Relaxed structures: TiCrC2

One point defect at a time was put into TiCrC2: Cr-on-Ti antisite; Cr vacancy. The perfect cell has 28 atoms. Its lattice was held, and the atoms relaxed.

A neutral Cr-on-Ti antisite in TiCrC2 (R-3m), 28-atom cell, spin-polarized, relaxed in PBEsol (VASP) (doubtful):
{"group": "R-3", "cell": {"a": 7.752, "c": 14.426}, "sites": [["C", "6c", 0, 0, 0.2539], ["C", "18f", 0.0465, 0.2334, 0.4133], ["C", "18f", 0.0466, 0.2381, 0.9212], ["Cr", "3a", 0, 0, 0], ["Cr", "3b", 0, 0, 0.5], ["Cr", "18f", 0.051, 0.2315, 0.6645], ["Ti", "18f", 0.0488, 0.2402, 0.1671]]}
